Monoclinic Pt3CoSi4 from first principles

This crystal was built from Pt3NiSi4 (Cm; itself made from PtSi by substitution) by replacing Ni by Ir, then replacing Ir by Co.

Method
We optimised the atoms and lattice with plane-wave r2SCAN in VASP, keeping the symmetry. For comparison we relaxed it with PBEsol (VASP) and the machine-learned potential PET-OMat-S.

Computing times, on virtual CPUs of a shared Intel Xeon server
Method | k-points | One run
r2SCAN (VASP) | 6×6×6 | not given
r2SCAN (GPAW) | 6×6×6 | 11 min on 8 CPUs
PBEsol (VASP) | 6×6×6 | not given
MS2 (VASP) | 6×6×6 | not given
PET-OMat-S | n/a | under 1 s on 1 CPU
One run is the wall time to compute the 16-atom cell from scratch, at fixed geometry with those k-points, plus any analysis of its bands, orbitals and charges, which differs between methods.

The properties listed below are for a state with no moment on Co. The density of states is a broadened average over interpolated bands, and can be 20% or more from the value at the Fermi level itself.

Structure
The crystal is monoclinic (Cm). Its primitive cell in POSCAR format:
Pt3CoSi4
1.0
0.0026 -3.5241 -5.4266
0.0026 3.5241 -5.4266
5.9171 0 -0.0047
Si Co Pt
8 2 6
Direct
0.9724 0.4528 0.0908
0.5356 0.5356 0.9107
0.737 0.1961 0.4043
0.7935 0.7935 0.5647
0.4528 0.9724 0.0908
0.0347 0.0347 0.9502
0.1961 0.737 0.4043
0.2814 0.2814 0.5762
0.1243 0.1243 0.3012
0.8759 0.8759 0.202
0.8808 0.3652 0.6876
0.6289 0.6289 0.2986
0.1182 0.628 0.8138
0.3751 0.3751 0.2033
0.3652 0.8808 0.6876
0.628 0.1182 0.8138

Properties
Property | Method and value
Formation energy (eV/atom) | r2SCAN gives −0.648, PBEsol gives −0.735, PET-OMat-S gives −0.642
Volume per atom (Å³) | r2SCAN gives 14.14, PBEsol gives 13.98, PET-OMat-S gives 14.40
Bulk modulus (GPa) | PET-OMat-S gives 179
Density of states within 0.4 eV of E_F (states/eV per atom) | r2SCAN gives 0.25, PBEsol gives 0.26

It has no band gap in r2SCAN, and the states at the Fermi level are mainly Co d and Pt d.

Stability
At 0 K, PET-OMat-S finds no imaginary vibration at the zone centre.